Ta2Ti2Si3Ge (Pmmm)

This crystal was derived from Ti4Si3Ge (Pm; itself made from TiSi by substitution) by making a 1 + 1 superlattice of Ti and Ta (100) planes (on the ordered crystal's own axes).

How was it computed?
We optimised the atoms and lattice with plane-wave PBEsol in VASP, keeping the symmetry. For comparison we relaxed it with the machine-learned potential PET-MAD-S 1.6.

Computing times, on virtual CPUs of a shared server
Method | k-points | One run
PBEsol (VASP) | 10×9×5 | not given
MS2 (GPAW) | 10×9×5 | 3.4 min on 8 CPUs
PET-MAD-S 1.6 | n/a | under 1 s on 1 CPU
One run is the wall time to compute the 8-atom cell from scratch, at fixed geometry with those k-points, plus any analysis of its bands, orbitals and charges, which differs between methods.

A machine-learned potential finds that this structure, once disturbed, distorts and gains at least 30 meV per atom. The density of states is a broadened average over interpolated bands, and can be 20% or more from the value at the Fermi level itself.

Where are the atoms?
The crystal is orthorhombic (Pmmm). Its primitive cell in extended XYZ format, in Å:
8
Lattice="0 0 3.5559 4.5257 0 0 0 7.5129 0" pbc="T T T"
Si 2.033 5.635 0
Si 4.296 5.635 1.778
Si 4.296 1.878 1.778
Ta 4.296 3.751 0
Ta 4.296 0.006 0
Ti 2.033 3.815 1.778
Ti 2.033 7.454 1.778
Ge 2.033 1.878 0

What does the calculation predict?
Method | Formation energy (eV/atom) | Volume per atom (Å³) | Bulk modulus (GPa) | Density of states within 0.4 eV of E_F (states/eV per atom)
PBEsol | −0.436 | 15.11 | n/a | 0.51
PET-MAD-S 1.6 | −0.350 | 15.38 | 144 | n/a

It has no band gap in PBEsol, and the states at the Fermi level are mainly Ti d and Ta d.

What is known of its stability?
At 0 K, PET-MAD-S 1.6 finds it unstable, with imaginary vibration at the zone centre (down to 69i cm⁻¹).